Computed properties of YNbO4 (Pmc21)

The starting structure is that of ZrO2 (Pnma), with Zr replaced by equal parts of Y and Nb in one ordered arrangement.

We optimised the atoms and lattice with plane-wave PBE in VASP, keeping the symmetry. We then ran the hybrid HSE06@PBE (GPAW) on the result. For comparison we relaxed it with the machine-learned potential MACE-MPA-0.

Computing times, on virtual CPUs of a shared server
Method | k-points | One run
PBE (VASP) | 8×5×4 | not given
HSE06@PBE (GPAW) | 5×3×2 | 3.8 min on 4 CPUs
MACE-MPA-0 | n/a | under 1 s on 1 CPU
One run is the wall time to compute the 12-atom cell from scratch, at fixed geometry with those k-points, plus any analysis of its bands, orbitals and charges, which differs between methods.

A machine-learned potential finds that this structure, once disturbed, distorts and gains at least 26 meV per atom. The HSE06@PBE k-mesh misses a band edge, which was reached by a step of 0.08 eV along the PBE bands. In PBE, the conduction edge lies off the points of symmetry and was only roughly located, which at times puts the electron mass 10% or more off.

{"space_group": "Pmc21 (No. 26)", "abc_angstrom": [3.441, 5.654, 7.698], "angles": [90, 90, 90], "sites": [["O", "2a", 0, 0.1533, 0.6111], ["O", "2b", 0.5, 0.1587, 0.8557], ["O", "2b", 0.5, 0.3715, 0.3847], ["O", "2a", 0, 0.4222, 0.1403], ["Y", "2a", 0, 0.1128, 0.3267], ["Nb", "2b", 0.5, 0.6111, 0.1816]]}

Property | Method and value
Band gap (eV) | PBE gives 2.90, HSE06@PBE gives 4.90
Formation energy (eV/atom) | PBE gives −3.052, MACE-MPA-0 gives −3.108
Volume per atom (Å³) | PBE gives 12.48, MACE-MPA-0 gives 12.81
Bulk modulus (GPa) | MACE-MPA-0 gives 120
Harmonic-mean electron mass (m_e) | PBE gives 2.961

In PBE the gap is indirect; the valence edge is mainly O p; the conduction edge is mainly Nb d.

A sample of this composition has been made, with a cell that fits C2/c (quoted by Mindat.org (n.d.)).

At 0 K, MACE-MPA-0 finds it unstable, with imaginary vibration in a supercell of 24 atoms (down to 121i cm⁻¹).